Relaxed structures: MnS2

Sheets with different numbers of (010) layers were taken from layered MnS2, stacked as in the bulk. Each sheet stands free in vacuum, and its atoms and in-plane lattice relaxed.

A sheet of MnS2 (P-1), 1 layer, relaxed in PBE+D3(BJ) (VASP):
12
Lattice="6.1356 0.0032 0 -2.927 5.2675 0 0 0 16.2344" pbc="T T F"
S 1.649 4.36 6.497
S 3.243 1.899 6.648
S 0.07 1.737 6.865
S -1.325 4.53 6.998
Mn 4.502 0.63 8.062
Mn 0.446 3.537 8.138
Mn 2.968 3.632 8.097
Mn 1.838 1.271 8.172
S -1.397 2.635 9.237
S 0.135 0.161 9.37
S 3.097 0.002 9.587
S 1.765 2.809 9.738

A sheet of MnS2 (P-1), 2 layers, relaxed in PBE+D3(BJ) (VASP) (doubtful):
24
Lattice="6.1363 0.0037 0 -2.9269 5.2691 0 0 0 21.995" pbc="T T F"
S 1.647 4.371 6.477
S 3.246 1.908 6.626
S 0.068 1.742 6.841
S -1.325 4.537 6.97
Mn 4.499 0.638 8.045
Mn 1.84 1.278 8.145
Mn 0.444 3.541 8.115
Mn 2.97 3.642 8.074
S -1.398 2.643 9.214
S 0.138 0.17 9.338
S 0.155 5.27 9.559
S 1.765 2.812 9.71
S 4.782 0.988 12.285
S 3.466 3.8 12.436
S 0.273 3.627 12.657
S 1.808 1.154 12.781
Mn 4.707 2.523 13.85
Mn 3.577 0.158 13.921
Mn -0.033 0.256 13.88
Mn 2.048 3.162 13.95
S -1.191 4.529 15.025
S 0.343 2.055 15.154
S 3.301 1.893 15.369
S 1.973 4.699 15.518
